Relaxed structures: NiCu2Al3

In NiCu2Al3, every Ni atom was replaced by Ru or Ir. Each began in the structure of NiCu2Al3, and the atoms and the lattice relaxed within its symmetry.

RuCu2Al3 (P4/mmm), relaxed in LDA (GPAW):
{"group": "P4/mmm", "cell": {"a": 2.988, "c": 8.526}, "sites": [["Al", "1a", 0, 0, 0], ["Al", "2g", 0, 0, 0.3388], ["Cu", "2h", 0.5, 0.5, 0.1664], ["Ru", "1d", 0.5, 0.5, 0.5]]}

IrCu2Al3 (P4/mmm), relaxed in PBEsol (VASP):
{"group": "P4/mmm", "cell": {"a": 3.011, "c": 8.656}, "sites": [["Al", "1a", 0, 0, 0], ["Al", "2g", 0, 0, 0.3294], ["Cu", "2h", 0.5, 0.5, 0.1628], ["Ir", "1d", 0.5, 0.5, 0.5]]}

IrCu2Al3 (P4/mmm), relaxed in LDA (GPAW):
{"group": "P4/mmm", "cell": {"a": 2.985, "c": 8.565}, "sites": [["Al", "1a", 0, 0, 0], ["Al", "2g", 0, 0, 0.3284], ["Cu", "2h", 0.5, 0.5, 0.1623], ["Ir", "1d", 0.5, 0.5, 0.5]]}
